Relaxed structures: YAlO3

A uniaxial stress strained YAlO3 along [0001]. Positive strain is tensile. Indices refer to the conventional cell of the ordered crystal (R-3c). The atoms and the rest of the lattice relaxed, so that the only stress is the imposed one.

YAlO3 (R-3c), -1.2% uniaxial strain along [0001], relaxed in PBEsol (VASP):
{"group": "R-3c", "cell": {"a": 5.268, "c": 12.445}, "sites": [["Al", "6b", 0, 0, 0], ["O", "18e", 0, 0.4237, 0.75], ["Y", "6a", 0, 0, 0.25]]}

YAlO3 (R-3c), -2.4% uniaxial strain along [0001], relaxed in PBEsol (VASP):
{"group": "R-3c", "cell": {"a": 5.28, "c": 12.294}, "sites": [["Al", "6b", 0, 0, 0], ["O", "18e", 0, 0.4231, 0.75], ["Y", "6a", 0, 0, 0.25]]}

YAlO3 (R-3c), -3.6% uniaxial strain along [0001], relaxed in PBEsol (VASP):
{"group": "R-3c", "cell": {"a": 5.292, "c": 12.143}, "sites": [["Al", "6b", 0, 0, 0], ["O", "18e", 0, 0.4225, 0.75], ["Y", "6a", 0, 0, 0.25]]}

YAlO3 (R-3c), -3.6% uniaxial strain along [0001], other dimensions held, relaxed in PBEsol (VASP):
{"group": "R-3c", "cell": {"a": 5.257, "c": 12.143}, "sites": [["Al", "6b", 0, 0, 0], ["O", "18e", 0, 0.4237, 0.75], ["Y", "6a", 0, 0, 0.25]]}
